Relaxed structures: TiC

In TiC, every Ti atom was replaced by Sn or Ta. Each began in the structure of TiC, and the atoms and the lattice relaxed within its symmetry.

SnC (P63/mmc), unstable to distortion according to a learned potential, relaxed in PBEsol:
{"group": "P6_3/mmc", "cell": {"a": 3.7, "c": 5.261}, "sites": [["C", "2d", "1/3", "2/3", 0.75], ["Sn", "2c", "1/3", "2/3", 0.25]]}

SnC (P63/mmc), held on the lattice of TiC, relaxed in PBEsol:
{"group": "P6_3/mmc", "cell": {"a": 3.583, "c": 4.249}, "sites": [["C", "2d", "1/3", "2/3", 0.75], ["Sn", "2c", "1/3", "2/3", 0.25]]}
